Relaxed structures: PbGa

In PbGa, every Pb atom was replaced by Ge or In. Each began in the structure of PbGa, and the atoms and the lattice relaxed within its symmetry.

GeGa (I-4m2), unstable to distortion according to a learned potential, relaxed in PBE (GPAW):
{"group": "I-4m2", "cell": {"a": 5.169, "c": 2.879}, "sites": [["Ga", "2c", 0, 0.5, 0.25], ["Ge", "2a", 0, 0, 0]]}

InGa (I-4m2), unstable to distortion according to a learned potential, relaxed in PBE (GPAW):
{"group": "I-4m2", "cell": {"a": 5.645, "c": 3.017}, "sites": [["Ga", "2c", 0, 0.5, 0.25], ["In", "2a", 0, 0, 0]]}

InGa (I-4m2), held on the lattice of PbGa, relaxed in PBE (GPAW):
{"group": "I-4m2", "cell": {"a": 5.722, "c": 3.23}, "sites": [["Ga", "2c", 0, 0.5, 0.25], ["In", "2a", 0, 0, 0]]}
